Relaxed structures: PbCaO2

Films of PbCaO2 with (100) faces were cut to different thicknesses. Each has the bulk's composition, and bare surfaces. Indices refer to the conventional cell of the ordered crystal (Pmma). The in-plane lattice was held at the bulk's, and all atoms relaxed.

The (100) surface of PbCaO2 (Pmma), 4.9 Å film, relaxed in PBE (GPAW):
8
Lattice="4.9925 0 0 0 5.4664 0 0 0 15.4591" pbc="T T F"
Pb 3.744 1.544 6.398
Ca 1.248 3.972 6.629
O 1.248 1.609 6.655
O 3.744 3.919 6.758
O 3.744 1.548 8.701
Ca 1.248 1.495 8.83
O 1.248 3.857 8.805
Pb 3.744 3.922 9.061

The (100) surface of PbCaO2 (Pmma), 7.4 Å film, relaxed in PBE (GPAW):
12
Lattice="4.9925 0 0 0 5.4664 0 0 0 17.9182" pbc="T T F"
Pb 3.744 1.459 6.446
O 3.744 3.678 6.487
Ca 1.248 3.851 6.635
O 1.248 1.62 6.735
Ca 1.248 1.223 8.959
O 3.744 1.606 8.959
Pb 3.744 4.052 8.959
O 1.248 4.212 8.959
O 1.248 1.62 11.184
Ca 1.248 3.851 11.283
O 3.744 3.678 11.432
Pb 3.744 1.459 11.473

The (100) surface of PbCaO2 (Pmma), 9.8 Å film, relaxed in PBE (GPAW):
16
Lattice="4.9925 0 0 0 5.4664 0 0 0 20.3774" pbc="T T F"
Pb 3.744 1.648 6.353
Ca 1.248 4.009 6.63
O 3.744 3.973 6.555
O 1.248 1.735 6.693
O 3.744 1.783 8.69
Ca 1.248 1.544 8.934
O 1.248 4.004 8.947
Pb 3.744 4.136 8.912
O 1.248 1.462 11.431
Ca 1.248 3.923 11.443
Pb 3.744 1.33 11.466
O 3.744 3.683 11.687
Ca 1.248 1.458 13.747
O 1.248 3.732 13.684
O 3.744 1.493 13.823
Pb 3.744 3.818 14.025
